Relaxed structures: FeO

A uniaxial stress strained FeO along [11-20]. Positive strain is tensile. The atoms and the rest of the lattice relaxed, so that the only stress is the imposed one.

FeO (P63/mmc), spin-polarized, unstable to distortion according to a learned potential, relaxed in PBE:
{"group": "P6_3/mmc", "cell": {"a": 2.85, "c": 5.477}, "sites": [["Fe", "2a", 0, 0, 0], ["O", "2c", "1/3", "2/3", 0.25]]}

FeO (P63/mmc), +1.5% uniaxial strain along [11-20], spin-polarized, relaxed in PBE:
{"group": "Cmcm", "cell": {"a": 2.893, "b": 4.906, "c": 5.454}, "sites": [["Fe", "4a", 0, 0, 0], ["O", "4c", 0, 0.3361, 0.75]]}

FeO (P63/mmc), +3% uniaxial strain along [11-20], spin-polarized, relaxed in PBE:
{"group": "Cmcm", "cell": {"a": 2.936, "b": 4.883, "c": 5.426}, "sites": [["Fe", "4a", 0, 0, 0], ["O", "4c", 0, 0.3384, 0.75]]}

FeO (P63/mmc), +4.5% uniaxial strain along [11-20], spin-polarized, relaxed in PBE:
{"group": "C2/m", "cell": {"a": 4.863, "b": 2.978, "c": 5.398, "beta": 90.04}, "sites": [["Fe", "2a", 0, 0, 0], ["Fe", "2c", 0, 0, 0.5], ["O", "4i", 0.16, 0.5, 0.75]]}

FeO (P63/mmc), +4.5% uniaxial strain along [11-20], other dimensions held, spin-polarized, relaxed in PBE:
{"group": "Cmcm", "cell": {"a": 2.978, "b": 4.936, "c": 5.477}, "sites": [["Fe", "4a", 0, 0, 0], ["O", "4c", 0, 0.3379, 0.25]]}
